Crystal record: CrW3N4 (R-3m)

CrW3N4 was built from TiNb3N4 (R-3m; itself made from NbN by substitution) by replacing Ti by Cr, then replacing Nb by W.

The geometry is from PBE (VASP, 520 eV cutoff) under symmetry constraints. Values from the machine-learned potential MACE-MPA-0 follow a separate relaxation.

Computing times, on virtual CPUs of a shared server
Method | k-points | One run
PBE (VASP) | 14×14×14 | 3.8 min on 16 CPUs
MACE-MPA-0 | n/a | under 1 s on 1 CPU
One run is the wall time to compute the 8-atom cell from scratch, at fixed geometry with those k-points, plus any analysis of its bands, orbitals and charges, which differs between methods.

A machine-learned potential finds that this structure, once disturbed, distorts and gains at least 107 meV per atom. The density of states is a broadened average over interpolated bands, and can be 20% or more from the value at the Fermi level itself. The spins were started parallel, and another order may lie lower.

data_CrW3N4
_symmetry_space_group_name_H-M 'R-3m'
_symmetry_Int_Tables_number 166
_cell_length_a 2.856
_cell_length_b 2.856
_cell_length_c 33.885
_cell_angle_alpha 90
_cell_angle_beta 90
_cell_angle_gamma 120
loop_
_atom_site_label
_atom_site_fract_x
_atom_site_fract_y
_atom_site_fract_z
N1 0 0 0.3766
N2 0 0 0.1301
Cr1 0 0 0.5
W1 0 0 0.2452
W2 0 0 0

Property | PBE | MACE-MPA-0
Formation energy (eV/atom) | −0.018 | −0.108
Spin moment per atom (μB) | 0.37 | n/a
Volume per atom (Å³) | 9.97 | 9.72
Density of states at E_F (states/eV per atom) | 0.44 | n/a

It has no band gap in PBE, and the states at the Fermi level are mainly W d. In Quantum ESPRESSO, PBE converged to another spin state. Local-orbital PBE in the program SIESTA disagrees on the formation energy, giving −0.247 eV/atom.

At 0 K, MACE-MPA-0 finds it unstable, with imaginary vibration at the zone centre (down to 154i cm⁻¹).